Relaxed structures: La2Ir4AsP3

One point defect at a time was put into La2Ir4AsP3: Ir vacancy (site 3 of 3); Ir interstitial. The perfect cell has 30 atoms. Its lattice was held, and the atoms relaxed.

La2Ir4AsP3 (P-4m2), relaxed in r2SCAN+D3(BJ)-ATM:
{"group": "P-4m2", "cell": {"a": 4.208, "c": 9.732}, "sites": [["As", "1c", 0.5, 0.5, 0.5], ["Ir", "1a", 0, 0, 0], ["Ir", "1b", 0.5, 0.5, 0], ["Ir", "2g", 0, 0.5, 0.3809], ["La", "2g", 0, 0.5, 0.7465], ["P", "1d", 0, 0, 0.5], ["P", "2g", 0, 0.5, 0.1372]]}

A neutral Ir vacancy (site 3 of 3) in La2Ir4AsP3 (P-4m2), 30-atom cell, relaxed in r2SCAN:
29
Lattice="4.2218 4.2218 0 -4.2218 8.4437 0 0 0 9.7531" pbc="T T T"
Ir 0.011 4.254 0
Ir -0.011 12.634 0
P 2.111 4.222 1.338
P -2.102 4.248 1.36
P -2.12 8.417 1.36
La 0 2.111 2.42
La 0.013 6.377 2.477
La -0.013 10.51 2.477
Ir -2.108 4.217 3.74
Ir 2.111 4.222 3.665
Ir -2.114 8.449 3.74
P 0.047 4.426 4.76
P -0.047 12.461 4.76
As -2.111 6.333 4.912
P 0 8.444 4.891
As 1.909 2.119 4.987
As 2.312 6.325 4.987
Ir 0.051 6.358 6.036
Ir -0.051 10.53 6.036
La 2.111 4.222 7.23
La -2.054 4.194 7.253
La -2.167 8.471 7.253
P -0.036 6.403 8.398
P 0.036 10.484 8.398
P 0 2.111 8.553
Ir -2.111 6.333 9.741
Ir 2.088 6.331 9.74
Ir 0 8.444 9.743
Ir -2.088 10.557 9.74

A neutral Ir vacancy (site 3 of 3) in La2Ir4AsP3 (P-4m2), 30-atom cell, relaxed in PBEsol:
29
Lattice="4.1816 4.1816 0 -4.1816 8.3631 0 0 0 9.7238" pbc="T T T"
P 2.091 4.182 1.325
P -2.083 4.202 1.352
P -2.099 8.342 1.352
La 0 2.091 2.404
La 0.014 6.309 2.473
La -0.014 10.417 2.473
Ir 2.091 4.182 3.646
Ir -2.084 4.168 3.717
Ir -2.098 8.377 3.717
P 0.047 4.362 4.757
P -0.047 12.364 4.757
As -2.091 6.272 4.896
P 0 8.363 4.871
As 1.839 2.103 4.991
As 2.343 6.261 4.991
Ir 0.063 6.293 6.031
Ir -0.063 10.433 6.031
La -2.043 4.163 7.233
La 2.091 4.182 7.222
La -2.139 8.381 7.233
P -0.03 6.332 8.38
P 0.03 10.394 8.38
P 0 2.091 8.478
Ir 0.009 4.211 9.716
Ir -2.091 6.272 9.713
Ir 2.071 6.275 9.706
Ir 0 8.363 9.719
Ir -2.071 10.452 9.706
Ir -0.009 12.515 9.716

A neutral Ir vacancy (site 3 of 3) in La2Ir4AsP3 (P-4m2), 30-atom cell, relaxed in r2SCAN+D3(BJ)-ATM:
29
Lattice="4.2079 4.2079 0 -4.2079 8.4159 0 0 0 9.7323" pbc="T T T"
P 2.104 4.208 1.334
P -2.095 4.234 1.358
P -2.113 8.39 1.358
La 0 2.104 2.413
La 0.014 6.355 2.472
La -0.014 10.477 2.472
Ir -2.1 4.2 3.731
Ir 2.104 4.208 3.656
Ir -2.108 8.424 3.731
P 0.047 4.407 4.751
P -0.047 12.424 4.751
As -2.104 6.312 4.9
P 0 8.416 4.881
As 1.89 2.113 4.982
As 2.318 6.303 4.982
Ir 0.053 6.334 6.025
Ir -0.053 10.497 6.025
La -2.048 4.18 7.239
La 2.104 4.208 7.217
La -2.16 8.443 7.239
P -0.036 6.382 8.38
P 0.036 10.45 8.38
P 0 2.104 8.52
Ir 0.01 4.238 9.73
Ir -2.104 6.312 9.722
Ir 2.081 6.31 9.717
Ir 0 8.416 9.724
Ir -2.081 10.522 9.717
Ir -0.01 12.593 9.73

A neutral Ir interstitial in La2Ir4AsP3 (P-4m2), 30-atom cell, relaxed in r2SCAN:
31
Lattice="4.2218 4.2218 0 -4.2218 8.4437 0 0 0 9.7531" pbc="T T T"
Ir 0.957 2.585 0.088
Ir -2.353 6.332 0.056
Ir 2.353 6.334 0.056
Ir -0.957 10.081 0.088
Ir -0.078 4.889 0.15
Ir 0.078 7.776 0.15
P -2.111 4.222 1.259
P 2.15 4.308 1.32
P -2.15 8.358 1.32
La -0.041 2.079 2.589
La 0 6.333 2.636
La 0.041 10.586 2.589
Ir -2.111 4.222 3.729
Ir 2.09 4.196 3.738
Ir -2.09 8.47 3.738
P 0 0 4.831
As 2.111 2.111 4.889
P -0.011 4.192 4.858
As -2.089 6.345 4.852
As 2.089 6.32 4.852
P 0.011 8.473 4.858
Ir -0.036 2.075 5.972
Ir 0 6.333 5.985
Ir 0.036 10.59 5.972
La 1.971 4.088 7.317
La -2.111 4.222 7.315
La -1.971 8.577 7.317
P -0.281 1.784 8.178
P 0 6.333 8.208
P 0.281 10.881 8.178
Ir 0 0 9.7

A neutral Ir interstitial in La2Ir4AsP3 (P-4m2), 30-atom cell, relaxed in PBEsol:
31
Lattice="4.1816 4.1816 0 -4.1816 8.3631 0 0 0 9.7238" pbc="T T T"
Ir 0.945 2.547 0.092
Ir -2.325 6.263 0.065
Ir 2.325 6.282 0.065
Ir -0.945 9.998 0.092
Ir -0.074 4.83 0.153
Ir 0.074 7.715 0.153
P -2.091 4.182 1.281
P 2.132 4.257 1.316
P -2.132 8.288 1.316
La -0.045 2.061 2.586
La 0 6.272 2.626
La 0.045 10.483 2.586
Ir -2.091 4.182 3.692
Ir 2.068 4.152 3.694
Ir -2.068 8.393 3.694
P 0 0 4.805
P -0.012 4.156 4.844
As -2.068 6.29 4.833
As 2.068 6.255 4.833
P 0.012 8.389 4.844
As 2.091 2.091 4.872
Ir -0.035 2.052 5.963
Ir 0 6.272 5.978
Ir 0.035 10.492 5.963
La 1.948 4.045 7.3
La -2.091 4.182 7.29
La -1.948 8.5 7.3
P -0.291 1.766 8.149
P 0.291 10.779 8.149
P 0 6.272 8.187
Ir 0 0 9.692

A neutral Ir interstitial in La2Ir4AsP3 (P-4m2), 30-atom cell, relaxed in r2SCAN+D3(BJ)-ATM:
31
Lattice="4.2079 4.2079 0 -4.2079 8.4159 0 0 0 9.7323" pbc="T T T"
Ir 0.953 2.576 0.089
Ir -2.345 6.309 0.056
Ir 2.345 6.314 0.056
Ir -0.953 10.048 0.089
Ir -0.077 4.873 0.151
Ir 0.077 7.751 0.151
P -2.104 4.208 1.262
P 2.145 4.292 1.32
P -2.145 8.331 1.32
La -0.041 2.073 2.583
La 0 6.312 2.63
La 0.041 10.551 2.583
Ir -2.104 4.208 3.717
Ir 2.083 4.181 3.726
Ir -2.083 8.443 3.726
P 0 0 4.819
P -0.012 4.179 4.847
As -2.082 6.325 4.841
As 2.082 6.298 4.841
P 0.012 8.445 4.847
As 2.104 2.104 4.88
Ir -0.036 2.068 5.961
Ir 0 6.312 5.973
Ir 0.036 10.556 5.961
La 1.963 4.073 7.303
La -2.104 4.208 7.299
La -1.963 8.55 7.303
P -0.281 1.778 8.159
P 0 6.312 8.189
P 0.281 10.846 8.159
Ir 0 0 9.683
